Relaxed structures: SiO2

A uniaxial stress strained SiO2 along [1-100]. Positive strain is tensile. The atoms and the rest of the lattice relaxed, so that the only stress is the imposed one.

SiO2 (P6222), unstable to distortion according to a learned potential, relaxed in AM05 (VASP):
{"group": "P6_222", "cell": {"a": 5.094, "c": 5.571}, "sites": [["O", "6j", 0.2086, 0.4173, 0.5], ["Si", "3c", 0, 0.5, "2/3"]]}

SiO2 (P6222), +0.5% uniaxial strain along [1-100], relaxed in r2SCAN (VASP):
{"group": "C222", "cell": {"a": 5.059, "b": 8.812, "c": 5.53}, "sites": [["O", "4g", 0, 0.2086, 0], ["O", "8l", 0.187, 0.3955, 0.6664], ["Si", "2c", 0, 0.5, 0.5], ["Si", "4k", 0.25, 0.25, 0.8328]]}

SiO2 (P6222), +0.5% uniaxial strain along [1-100], relaxed in PBE (Quantum ESPRESSO):
{"group": "C222", "cell": {"a": 5.104, "b": 8.89, "c": 5.573}, "sites": [["O", "4g", 0, 0.2081, 0], ["O", "8l", 0.1878, 0.3957, 0.6665], ["Si", "2c", 0, 0.5, 0.5], ["Si", "4k", 0.25, 0.25, 0.8328]]}

SiO2 (P6222), +0.5% uniaxial strain along [1-100], relaxed in AM05 (VASP):
{"group": "C222", "cell": {"a": 5.09, "b": 8.867, "c": 5.557}, "sites": [["O", "4g", 0, 0.2087, 0], ["O", "8l", 0.1868, 0.3954, 0.6664], ["Si", "2c", 0, 0.5, 0.5], ["Si", "4k", 0.25, 0.25, 0.8328]]}

SiO2 (P6222), +1% uniaxial strain along [1-100], relaxed in r2SCAN (VASP):
{"group": "C222", "cell": {"a": 5.056, "b": 8.855, "c": 5.515}, "sites": [["O", "4g", 0, 0.2087, 0], ["O", "8l", 0.1869, 0.3952, 0.6662], ["Si", "2c", 0, 0.5, 0.5], ["Si", "4k", 0.25, 0.25, 0.8323]]}

SiO2 (P6222), +1% uniaxial strain along [1-100], relaxed in PBE (Quantum ESPRESSO):
{"group": "C222", "cell": {"a": 5.101, "b": 8.934, "c": 5.559}, "sites": [["O", "4g", 0, 0.2082, 0], ["O", "8l", 0.1876, 0.3955, 0.6662], ["Si", "2c", 0, 0.5, 0.5], ["Si", "4k", 0.25, 0.25, 0.8323]]}

SiO2 (P6222), +1% uniaxial strain along [1-100], relaxed in AM05 (VASP):
{"group": "C222", "cell": {"a": 5.087, "b": 8.911, "c": 5.542}, "sites": [["O", "4g", 0, 0.2088, 0], ["O", "8l", 0.1866, 0.3951, 0.6662], ["Si", "2c", 0, 0.5, 0.5], ["Si", "4k", 0.25, 0.25, 0.8323]]}

SiO2 (P6222), +1.5% uniaxial strain along [1-100], relaxed in PBE (Quantum ESPRESSO):
{"group": "C222", "cell": {"a": 5.098, "b": 8.978, "c": 5.544}, "sites": [["O", "4g", 0, 0.2083, 0], ["O", "8l", 0.1874, 0.3952, 0.666], ["Si", "2c", 0, 0.5, 0.5], ["Si", "4k", 0.25, 0.25, 0.8318]]}

SiO2 (P6222), +1.5% uniaxial strain along [1-100], relaxed in AM05 (VASP):
{"group": "C222", "cell": {"a": 5.084, "b": 8.955, "c": 5.527}, "sites": [["O", "4g", 0, 0.2089, 0], ["O", "8l", 0.1864, 0.3949, 0.666], ["Si", "2c", 0, 0.5, 0.5], ["Si", "4k", 0.25, 0.25, 0.8317]]}

SiO2 (P6222), +1.5% uniaxial strain along [1-100], other dimensions held, relaxed in PBE (Quantum ESPRESSO):
{"group": "C222", "cell": {"a": 5.107, "b": 8.978, "c": 5.588}, "sites": [["O", "4g", 0, 0.209, 0], ["O", "8l", 0.1863, 0.3949, 0.6661], ["Si", "2c", 0, 0.5, 0.5], ["Si", "4k", 0.25, 0.25, 0.832]]}

SiO2 (P6222), +1.5% uniaxial strain along [1-100], other dimensions held, relaxed in AM05 (VASP):
{"group": "C222", "cell": {"a": 5.094, "b": 8.955, "c": 5.571}, "sites": [["O", "4g", 0, 0.2096, 0], ["O", "8l", 0.1853, 0.3946, 0.6661], ["Si", "2c", 0, 0.5, 0.5], ["Si", "4k", 0.25, 0.25, 0.8319]]}
